Na2YSbTe4 (P2/m)

This crystal was derived from Na2LaSbTe4 (P2/m) by replacing La by Y.

Method
We optimised the atoms and lattice with plane-wave r2SCAN in our DFT code, keeping the symmetry. We then ran the hybrid HSE06 (VASP) on the result. For comparison we relaxed it with PBEsol (our DFT code) and the machine-learned potential PET-OMat-S.

Computing times, on virtual CPUs of a shared AMD EPYC server
Method | k-points | One run
r2SCAN (our DFT code) | 4×6×4 | 64 s on 1 CPU
PBEsol (our DFT code) | 4×6×4 | 48 s on 1 CPU
r2SCAN+D3(BJ)-ATM (our DFT code) | 4×6×4 | 39 s on 1 CPU
MS-B86bl (VASP) | 4×6×4 | not given
HSE06 (VASP) | 2×4×2 | not given
DD-r2SCANH (VASP) | 2×4×2 | not given
PET-OMat-S | n/a | under 1 s on 1 CPU
One run is the wall time to compute the 8-atom cell from scratch, at fixed geometry with those k-points, plus any analysis of its bands, orbitals and charges, which differs between methods. One run of DD-r2SCANH (VASP) leaves out the run for its permittivity.

Spin-orbit coupling is left out of the properties listed below, though the crystal holds Sb and Te.

Structure
data_Na2YSbTe4
_symmetry_space_group_name_H-M 'P2/m'
_symmetry_Int_Tables_number 10
_cell_length_a 7.697
_cell_length_b 4.417
_cell_length_c 7.915
_cell_angle_alpha 90
_cell_angle_beta 108.75
_cell_angle_gamma 90
loop_
_atom_site_label
_atom_site_fract_x
_atom_site_fract_y
_atom_site_fract_z
Na1 0 0 0
Na2 0.5 0.5 0
Sb1 0.5 0 0.5
Te1 0.2455 0 0.7316
Te2 0.2566 0.5 0.2683
Y1 0 0.5 0.5

Na has 6 Te at 3.25 to 3.27 Å; Y has 6 Te at 3.10 Å; Sb has 6 Te at 3.08 to 3.09 Å.

Stability
At 0 K, r2SCAN finds no imaginary vibration at the zone centre.

Properties
Property | Method and value
Band gap (eV) | r2SCAN gives 1.22, HSE06 gives 1.41, PBEsol gives 0.95
Formation energy (eV/atom) | r2SCAN gives −1.061, PBEsol gives −0.875, PET-OMat-S gives −0.899
Volume per atom (Å³) | r2SCAN gives 31.85, PBEsol gives 30.84, PET-OMat-S gives 32.34
Mean static permittivity | r2SCAN gives 36.6
Bulk modulus (GPa) | PBEsol gives 31, PET-OMat-S gives 28
Harmonic-mean hole mass (m_e) | r2SCAN gives 0.33, PBEsol gives 0.30
Mean electronic permittivity | r2SCAN gives 9.46
Shear modulus (GPa) | PBEsol gives 18, PET-OMat-S gives 16

In r2SCAN the gap is indirect; the valence edge is mainly Te p.